Fe2GaC (C2/m)

This crystal was built from Cr2AlC (R-3m) by replacing Al by Ga, then replacing Cr by Fe.

Method
Our DFT code relaxed the cell in r2SCAN, with our DFT code's soft PAW datasets, plane waves to 500 eV, Gaussian smearing of 0.1 eV. A copy was also relaxed with the hybrid HSE06 (our DFT code) and PBEsol (our DFT code).

Computing times, on virtual CPUs of a shared Intel Xeon server
Method | k-points | One run
r2SCAN (our DFT code) | 15×15×6 | 4.5 min on 1 CPU
PBEsol (our DFT code) | 15×15×6 | 1.8 min on 1 CPU
OFR2 (VASP) | 15×15×6 | not given
HSE06 (our DFT code) | 12×12×5 | 76 s on 6 CPUs
RPA@PBEsol (VASP) | n/a | not given
PBEsol+DMFT (w2dynamics) | 14×14×6 | not given
One run is the wall time to compute the 4-atom cell from scratch, at fixed geometry with those k-points, plus any analysis of its bands, orbitals and charges, which differs between methods. The RPA's time for a cell covers about twenty starts of its program, on the primitive cell and several k-meshes, which count as one run. DMFT's k-points and times are for primitive cells, which can have fewer atoms, and one run covers its bands and all the iterations of its loop.

To within 0.02 Å, the relaxed crystal has the higher symmetry R-3m. In a test of crystals so near a higher symmetry, about one in twenty had stopped over 1 meV per atom short of its minimum. r2SCAN tends to overstate a metal's moments. The formation energy's elemental references include diamond-cubic C. HSE06 tends to make a metal's bands too wide and its moments too large, so a GGA is often nearer to measurement. The density of states is a broadened average over interpolated bands, and can be 20% or more from the value at the Fermi level itself. Bulk Fe2GaC was computed with parallel spins. At its relaxed geometry under PBEsol, the lower of two antiparallel starts ends about 40 meV per magnetic atom lower, so the moment, gap and stability given are not the ground state's. That test may not hold for r2SCAN, which finds much larger moments.

Structure
The crystal is monoclinic, C2/m (No. 12), with a = 4.872 Å, b = 2.813 Å, c = 6.369 Å, β = 104.7°. Its sites are C 2d (0, 1/2, 1/2); Ga 2a (0, 0, 0); Fe 4i (0.222, 0, 0.666).

Stability
At 0 K, r2SCAN finds no imaginary vibration at the zone centre. In r2SCAN it is unstable against its elements. The RPA's numerical error is about 5 meV per atom in a crystal with a clear gap and 15 in one without (40 in a magnetic metal), or at times three times that, so it doesn't resolve smaller differences. Its formation energies count from magnetic elements whose own energies can be 0.1 to 0.2 eV per atom off. In RPA@PBEsol (VASP), at the r2SCAN geometry and so with some strain energy, this crystal's formation energy from the elements is 0.054 eV/atom.

Properties
Property | Method and value
Formation energy (eV/atom) | r2SCAN gives 0.130, HSE06 gives 0.398, PBEsol gives −0.100
Spin moment per atom (μB) | r2SCAN gives 0.67, HSE06 gives 0.81, PBEsol gives 0.41
Volume per atom (Å³) | r2SCAN gives 10.55, HSE06 gives 10.59, PBEsol gives 10.29
Bulk modulus (GPa) | PBEsol gives 200
Density of states at E_F (states/eV per atom) | r2SCAN gives 0.50, HSE06 gives 0.23, PBEsol gives 0.71
Shear modulus (GPa) | PBEsol gives 58

It has no band gap in r2SCAN, and the states at the Fermi level are mainly Fe d. It has none in HSE06 either. Dynamical mean-field theory (PBEsol+DMFT in w2dynamics; U = 6.6 eV and J = 0.82 eV on Fe d) describes the paramagnet at 600 K. Such results depend on U and J. The paramagnet is a metal whose quasiparticles are damped, so its mass enhancement is rough. It has a mass enhancement of 2.1 and no large unscreened d moment.